Relaxed structures: IrCuIn4

In IrCuIn4, one Cu atom in 4 was replaced by Fe, Ni or Ag. All runs used one cell of 24 atoms, in which the atoms and the lattice relaxed.

IrCuIn4 (Fmmm), relaxed in PBEsol:
{"group": "Fmmm", "cell": {"a": 9.271, "b": 9.281, "c": 10.959}, "sites": [["Cu", "8e", 0.25, 0.25, 0], ["In", "16m", 0, 0.166, 0.368], ["In", "16n", 0.1661, 0, 0.1318], ["Ir", "8f", 0.25, 0.25, 0.25]]}

IrCuIn4 (Fmmm), relaxed in HSE06:
{"group": "Fmmm", "cell": {"a": 9.331, "b": 9.342, "c": 11.121}, "sites": [["Cu", "8e", 0.25, 0.25, 0], ["In", "16m", 0, 0.1702, 0.1324], ["In", "16n", 0.1702, 0, 0.3675], ["Ir", "8f", 0.25, 0.25, 0.25]]}

Fe substituting for Cu in IrCuIn4 (Fmmm), 1 in 4, spin-polarized, relaxed in PBEsol:
{"group": "C2/m", "cell": {"a": 9.253, "b": 10.943, "c": 9.293, "beta": 90.08}, "sites": [["Cu", "2b", 0, 0.5, 0], ["Cu", "2c", 0, 0, 0.5], ["Cu", "2d", 0, 0.5, 0.5], ["Fe", "2a", 0, 0, 0], ["In", "8j", 0.0815, 0.1306, 0.7528], ["In", "8j", 0.0843, 0.3677, 0.2517], ["In", "8j", 0.2474, 0.3677, 0.5854], ["In", "8j", 0.2484, 0.1304, 0.0809], ["Ir", "4g", 0, 0.2522, 0], ["Ir", "4h", 0, 0.2454, 0.5]]}

Fe substituting for Cu in IrCuIn4 (Fmmm), 1 in 4, spin-polarized, relaxed in HSE06 (doubtful):
{"group": "C2/m", "cell": {"a": 9.433, "b": 10.999, "c": 9.378, "beta": 90.04}, "sites": [["Cu", "2b", 0, 0.5, 0], ["Cu", "2c", 0, 0, 0.5], ["Cu", "2d", 0, 0.5, 0.5], ["Fe", "2a", 0, 0, 0], ["In", "8j", 0.0808, 0.3658, 0.2486], ["In", "8j", 0.0843, 0.1334, 0.7465], ["In", "8j", 0.2453, 0.366, 0.9178], ["In", "8j", 0.25, 0.1329, 0.4194], ["Ir", "4g", 0, 0.2434, 0], ["Ir", "4h", 0, 0.2505, 0.5]]}

Fe substituting for Cu in IrCuIn4 (Fmmm), 1 in 4, spin-polarized, relaxed in HISS (doubtful):
{"group": "C2/m", "cell": {"a": 9.402, "b": 10.961, "c": 9.338, "beta": 90.08}, "sites": [["Cu", "2b", 0, 0.5, 0], ["Cu", "2c", 0, 0, 0.5], ["Cu", "2d", 0, 0.5, 0.5], ["Fe", "2a", 0, 0, 0], ["In", "8j", 0.08, 0.3652, 0.248], ["In", "8j", 0.0846, 0.1337, 0.7456], ["In", "8j", 0.2445, 0.3662, 0.9198], ["In", "8j", 0.2493, 0.1332, 0.4201], ["Ir", "4g", 0, 0.2423, 0], ["Ir", "4h", 0, 0.2518, 0.5]]}

Ni substituting for Cu in IrCuIn4 (Fmmm), 1 in 4, relaxed in PBEsol:
{"group": "C2/m", "cell": {"a": 9.178, "b": 11.061, "c": 9.231, "beta": 90.23}, "sites": [["Cu", "2b", 0, 0.5, 0], ["Cu", "2c", 0, 0, 0.5], ["Cu", "2d", 0, 0.5, 0.5], ["In", "8j", 0.0802, 0.1309, 0.2423], ["In", "8j", 0.0857, 0.3688, 0.7448], ["In", "8j", 0.2409, 0.1298, 0.9203], ["In", "8j", 0.2452, 0.3681, 0.414], ["Ir", "4g", 0, 0.2633, 0], ["Ir", "4h", 0, 0.2407, 0.5], ["Ni", "2a", 0, 0, 0]]}

Ni substituting for Cu in IrCuIn4 (Fmmm), 1 in 4, relaxed in HSE06:
{"group": "C2/m", "cell": {"a": 9.209, "b": 11.245, "c": 9.292, "beta": 90.4}, "sites": [["Cu", "2b", 0, 0.5, 0], ["Cu", "2c", 0, 0, 0.5], ["Cu", "2d", 0, 0.5, 0.5], ["In", "8j", 0.0747, 0.1313, 0.7587], ["In", "8j", 0.0806, 0.3688, 0.2557], ["In", "8j", 0.2407, 0.1299, 0.0742], ["In", "8j", 0.2461, 0.3678, 0.5809], ["Ir", "4g", 0, 0.2638, 0], ["Ir", "4h", 0, 0.2407, 0.5], ["Ni", "2a", 0, 0, 0]]}

Ni substituting for Cu in IrCuIn4 (Fmmm), 1 in 4, relaxed in HISS:
{"group": "C2/m", "cell": {"a": 9.2, "b": 11.236, "c": 9.21, "beta": 90.25}, "sites": [["Cu", "2b", 0, 0.5, 0], ["Cu", "2c", 0, 0, 0.5], ["Cu", "2d", 0, 0.5, 0.5], ["In", "8j", 0.0711, 0.1307, 0.7576], ["In", "8j", 0.0773, 0.3695, 0.2547], ["In", "8j", 0.241, 0.1296, 0.0705], ["In", "8j", 0.2471, 0.3683, 0.5769], ["Ir", "4g", 0, 0.2623, 0], ["Ir", "4h", 0, 0.2427, 0.5], ["Ni", "2a", 0, 0, 0]]}

Ag substituting for Cu in IrCuIn4 (Fmmm), 1 in 4, relaxed in PBEsol:
{"group": "C2/m", "cell": {"a": 9.312, "b": 11.041, "c": 9.301, "beta": 90.11}, "sites": [["Ag", "2a", 0, 0, 0], ["Cu", "2b", 0, 0.5, 0], ["Cu", "2c", 0, 0, 0.5], ["Cu", "2d", 0, 0.5, 0.5], ["In", "8j", 0.0843, 0.3688, 0.2521], ["In", "8j", 0.0865, 0.1349, 0.7486], ["In", "8j", 0.2499, 0.3654, 0.9108], ["In", "8j", 0.2499, 0.3687, 0.5818], ["Ir", "4g", 0, 0.258, 0], ["Ir", "4h", 0, 0.2487, 0.5]]}

Ag substituting for Cu in IrCuIn4 (Fmmm), 1 in 4, relaxed in HSE06:
{"group": "C2/m", "cell": {"a": 9.376, "b": 11.169, "c": 9.383, "beta": 90.25}, "sites": [["Ag", "2a", 0, 0, 0], ["Cu", "2b", 0, 0.5, 0], ["Cu", "2c", 0, 0, 0.5], ["Cu", "2d", 0, 0.5, 0.5], ["In", "8j", 0.0813, 0.3681, 0.2515], ["In", "8j", 0.0826, 0.1358, 0.7482], ["In", "8j", 0.2492, 0.3645, 0.9144], ["In", "8j", 0.2494, 0.1321, 0.4217], ["Ir", "4g", 0, 0.2569, 0], ["Ir", "4h", 0, 0.2499, 0.5]]}

Ag substituting for Cu in IrCuIn4 (Fmmm), 1 in 4, relaxed in HISS:
{"group": "C2/m", "cell": {"a": 9.333, "b": 11.135, "c": 9.344, "beta": 90.33}, "sites": [["Ag", "2a", 0, 0, 0], ["Cu", "2b", 0, 0.5, 0], ["Cu", "2c", 0, 0, 0.5], ["Cu", "2d", 0, 0.5, 0.5], ["In", "8j", 0.0799, 0.3682, 0.2514], ["In", "8j", 0.0811, 0.1358, 0.7481], ["In", "8j", 0.2489, 0.3645, 0.9158], ["In", "8j", 0.2493, 0.132, 0.4234], ["Ir", "4g", 0, 0.2564, 0], ["Ir", "4h", 0, 0.2501, 0.5]]}
